Relaxed structures: TiSn3S7Te

One point defect at a time was put into TiSn3S7Te: S vacancy (site 3 of 3); Sn vacancy. The perfect cell has 24 atoms. Its lattice was held, and the atoms relaxed.

A neutral S vacancy (site 3 of 3) in TiSn3S7Te (R3m), 24-atom cell, spin-polarized, relaxed in PBE (GPAW):
{"group": "R3m", "cell": {"a": 7.668, "c": 34.976}, "sites": [["S", "3a", 0, 0, 0.4391], ["S", "9b", 0.0292, 0.5146, 0.4411], ["S", "9b", 0.0295, 0.5148, 0.9404], ["S", "9b", 0.178, 0.356, 0.0195], ["S", "9b", 0.1822, 0.3645, 0.5234], ["Sn", "9b", 0.0057, 0.5028, 0.0634], ["Sn", "9b", 0.1778, 0.3555, 0.894], ["Te", "3a", 0, 0, 0.1716], ["Te", "3a", 0, 0, 0.6764], ["Ti", "3a", 0, 0, 0.317], ["Ti", "3a", 0, 0, 0.8126]]}

A neutral Sn vacancy in TiSn3S7Te (R3m), 24-atom cell, relaxed in PBE (GPAW) (doubtful: a reported test of magnetic order or of stability may not show what is said of it):
23
Lattice="-3.834 6.6407 0 3.834 6.6407 0 0 -4.4271 -11.6585" pbc="T T T"
Te -1.541 3.538 -11.327
Ti 0.097 0.056 -11.035
S 2.216 5.707 -9.75
S 0.144 2.12 -9.731
S -1.926 5.705 -9.731
S 0.019 8.865 -9.533
Sn 0.118 -2.2 -8.17
Sn -1.846 1.202 -8.17
Sn 2.042 1.179 -7.96
S -1.891 3.336 -6.512
S 2.238 3.381 -6.419
S 0.213 6.888 -6.419
Te 2.548 5.898 -5.204
Ti 0.293 9.024 -5.23
S 0.062 4.463 -3.941
S 1.986 7.841 -3.687
S -1.489 7.995 -3.749
S 0.116 11.081 -3.687
Sn 1.796 3.492 -2.476
Sn 0.088 6.45 -2.476
S 1.853 5.497 -0.852
S 0.235 2.382 -0.814
S -1.653 5.653 -0.814
